Crystal record: Zr2VN (Immm)

This crystal was built from Zr2TiN (Immm) by replacing Ti by V.

The geometry is from r2SCAN (our DFT code, 500 eV cutoff) under symmetry constraints. Values from PBEsol (our DFT code) follow a separate relaxation.

Computing times, on virtual CPUs of a shared AMD EPYC server
Method | k-points | One run
r2SCAN (our DFT code) | 12×12×12 | 64 s on 1 CPU
PBEsol (our DFT code) | 12×12×12 | 44 s on 1 CPU
mBEEF (VASP) | 12×12×12 | not given
LAK (VASP) | 12×12×12 | not given
HSE06 (our DFT code) | 10×10×10 | 54 s on 6 CPUs
HISS (our DFT code) | 10×10×10 | 62 s on 6 CPUs
PBEsol+DMFT (w2dynamics) | 12×12×12 | not given
One run is the wall time to compute the 4-atom cell from scratch, at fixed geometry with those k-points, plus any analysis of its bands, orbitals and charges, which differs between methods. DMFT's k-points and times are for primitive cells, which can have fewer atoms, and one run covers its bands and all the iterations of its loop.

The plasma energy is the unscreened one, from the bands' slopes on the Fermi surface, which was sampled on a fine grid of its own, and not on the k-mesh. It is not the plasmon's energy, which is shifted by transitions between bands. Among metals that have been measured, Drude fits to optical data mostly come within 10% of such values for simple and noble metals. They are up to about 40% lower for transition metals and their compounds, and lower still for strongly correlated ones. The mean over directions is a root mean square. The resistivity is only the part that phonons cause in a perfect, ordered crystal, by the Boltzmann equation with harmonic phonons and no thermal expansion. In tests, half of 74 compounds measured 1.1 to 2 times r2SCAN's value, or 1.2 to 2.1 times PBEsol's, in part from their defects. A quarter measured more, carbides often several times as much, and a few about a third less than was computed. With a mean free path under about 3 nm a real metal's resistivity begins to saturate. That is left out, and may be why PBEsol puts titanium's and vanadium's about 25% high. Vanadium's is 60% high in r2SCAN, which makes its coupling too strong. The mean over directions is the inverse of the mean conductivity, and is near a polycrystal's value.

Method | Formation energy (eV/atom) | Volume per atom (Å³) | Resistivity from phonons at 300 K (mean over directions), in μΩ cm | Drude plasma energy (mean over directions), in eV
r2SCAN | −0.906 | 16.15 | 61.6 | 3.22
PBEsol | −0.909 | 15.70 | 46.6 | 3.23

It has no band gap in r2SCAN, and the states at the Fermi level are mainly Zr d and V d. It has none in HSE06 or HISS either. Dynamical mean-field theory (PBEsol+DMFT in w2dynamics; U = 5.8 eV and J = 0.64 eV on V d; a static U of 6 eV on N p) describes the paramagnet at 600 K. Such results depend on U and J, and some true Mott insulators stay metals. The paramagnet is a Fermi liquid. It has a mass enhancement of 1.4 and no large unscreened d moment.

At 0 K, r2SCAN finds no imaginary vibration in a supercell of 256 atoms.

{"space_group": "Immm (No. 71)", "abc_angstrom": [3.303, 3.836, 10.194], "angles": [90, 90, 90], "sites": [["N", "2d", 0, 0.5, 0], ["V", "2a", 0, 0, 0], ["Zr", "4i", 0, 0, 0.3481]]}